Relaxed structures: HfGeO4

In HfGeO4, one Ge atom in 4 was replaced by Al, Ga or Sb. All runs used one cell of 24 atoms, in which the atoms and the lattice relaxed.

Al substituting for Ge in HfGeO4 (I41/a), 1 in 4, spin-polarized, relaxed in PBEsol (VASP):
24
Lattice="-2.4249 2.4242 -5.1976 2.4249 -2.4242 -5.1976 -4.8499 -4.8486 0" pbc="T T T"
Al 0 0 -10.387
O -3.533 -3.278 -8.671
O -1.317 -1.571 -8.671
Ge -4.832 -2.447 -7.796
Ge -0.018 -2.402 -7.796
O -5.69 -3.73 -6.919
O -0.852 -3.706 -6.934
O -3.998 -1.143 -6.934
O 0.84 -1.118 -6.919
O -3.272 -3.733 -6.069
O -1.578 -1.116 -6.069
Ge -2.425 -2.424 -5.209
Hf 0 0 -5.162
O -5.942 -3.269 -4.319
O -1.121 -3.262 -4.334
O -3.729 -1.586 -4.334
O 1.092 -1.579 -4.319
O -3.699 -4.016 -3.464
O -1.151 -0.833 -3.464
Hf -4.838 -2.456 -2.598
Hf -0.012 -2.392 -2.598
O -4.009 -3.52 -0.872
O -0.841 -1.328 -0.872
Hf -2.425 -2.424 -0.036

Ga substituting for Ge in HfGeO4 (I41/a), 1 in 4, spin-polarized, relaxed in PBEsol (VASP):
24
Lattice="-2.434 2.4346 -5.2071 2.434 -2.4346 -5.2071 -4.8687 -4.8701 0" pbc="T T T"
Ga 0 0 -10.407
O -3.548 -3.292 -8.684
O -1.321 -1.578 -8.684
Ge -4.855 -2.464 -7.81
Ge -0.014 -2.406 -7.81
O -5.715 -3.753 -6.937
O -0.855 -3.708 -6.944
O -4.014 -1.162 -6.944
O 0.846 -1.117 -6.937
O -3.284 -3.747 -6.078
O -1.585 -1.123 -6.078
Ge -2.434 -2.435 -5.218
Hf 0 0 -5.178
O -5.922 -3.3 -4.308
O -1.127 -3.278 -4.343
O -3.742 -1.593 -4.343
O 1.053 -1.57 -4.308
O -3.707 -4.031 -3.469
O -1.162 -0.84 -3.469
Hf -4.849 -2.455 -2.604
Hf -0.019 -2.415 -2.604
O -4.008 -3.492 -0.894
O -0.861 -1.378 -0.894
Hf -2.434 -2.435 -0.028

Sb substituting for Ge in HfGeO4 (I41/a), 1 in 4, spin-polarized, relaxed in PBEsol (VASP):
24
Lattice="-2.4465 2.4628 -5.228 2.4465 -2.4628 -5.228 -4.9376 -4.9703 0" pbc="T T T"
O -3.665 -3.418 -8.746
O -1.273 -1.553 -8.746
Ge -4.93 -2.539 -7.83
Ge -0.007 -2.431 -7.83
O -0.9 -3.712 -6.984
O -4.038 -1.259 -6.984
O -5.861 -3.792 -6.924
O 0.924 -1.179 -6.924
O -3.356 -3.816 -6.099
O -1.581 -1.154 -6.099
Ge -2.469 -2.485 -5.269
Hf 0 0 -5.192
O -1.152 -3.346 -4.374
O -3.786 -1.625 -4.374
O -5.912 -3.416 -4.268
O 0.974 -1.554 -4.268
O -3.753 -4.104 -3.466
O -1.184 -0.866 -3.466
Hf -4.86 -2.471 -2.626
Hf -0.078 -2.499 -2.626
O -4.005 -3.425 -0.934
O -0.933 -1.545 -0.934
Hf -2.469 -2.485 -0.007
Sb 0 0 -0.044
